Tetragonal CaNiGa6 from first principles

CaNiGa6 was built from CaAuGa6 (P4/mmm) by replacing Au by Ni.

How was it computed?
The geometry is from PBEsol (our DFT code, 420 eV cutoff) under symmetry constraints. Values from the machine-learned potential MACE-MPA-0 follow a separate relaxation.

Computing times, on virtual CPUs of a shared Intel Xeon server
Method | k-points | One run
PBEsol (our DFT code) | 8×8×5 | 58 s on 1 CPU
r2SCAN (our DFT code) | 8×8×5 | 80 s on 1 CPU
MS1 (VASP) | 8×8×5 | not given
HSE06 (our DFT code) | 7×7×4 | 95 s on 4 CPUs
MACE-MPA-0 | n/a | under 1 s on 1 CPU
PBEsol+DMFT (w2dynamics) | 8×8×4 | not given
One run is the wall time to compute the 8-atom cell from scratch, at fixed geometry with those k-points, plus any analysis of its bands, orbitals and charges, which differs between methods. DMFT's k-points and times are for primitive cells, which can have fewer atoms, and one run covers its bands and all the iterations of its loop.

The properties listed below are for a state with no moment on Ni. The resistivity is only the part that phonons cause in a perfect, ordered crystal, by the Boltzmann equation with harmonic phonons and no thermal expansion. In tests, half of 74 compounds measured 1.1 to 2 times r2SCAN's value, or 1.2 to 2.1 times PBEsol's, in part from their defects. A quarter measured more, carbides often several times as much, and a few about a third less than was computed. The mean over directions is the inverse of the mean conductivity, and is near a polycrystal's value. The density of states is a broadened average over interpolated bands, and can be 20% or more from the value at the Fermi level itself.

Where are the atoms?
The crystal is tetragonal, P4/mmm (No. 123), with a = 4.161 Å, c = 8.048 Å. Its sites are Ca 1a (0, 0, 0); Ga 2h (1/2, 1/2, 0.149), 4i (0, 1/2, 0.337); Ni 1b (0, 0, 1/2).

What is known of its stability?
At 0 K, PBEsol finds no imaginary vibration in a supercell of 144 atoms.

What does the calculation predict?
Formation energy (eV/atom): PBEsol gives −0.389, MACE-MPA-0 gives −0.369
Volume per atom (Å³): PBEsol gives 17.41, MACE-MPA-0 gives 18.48
Resistivity from phonons at 300 K (mean over directions), in μΩ cm: PBEsol gives 13.9
Bulk modulus (GPa): PBEsol gives 77, MACE-MPA-0 gives 59
Density of states at E_F (states/eV per atom): PBEsol gives 0.28

It has no band gap in PBEsol. It has none in HSE06 either. Dynamical mean-field theory (PBEsol+DMFT in w2dynamics; U = 8.5 eV and J = 0.93 eV on Ni d) describes the paramagnet at 600 K. Such results depend on U and J. The paramagnet is a Fermi liquid. It has a mass enhancement of 1.0 and no large unscreened d moment.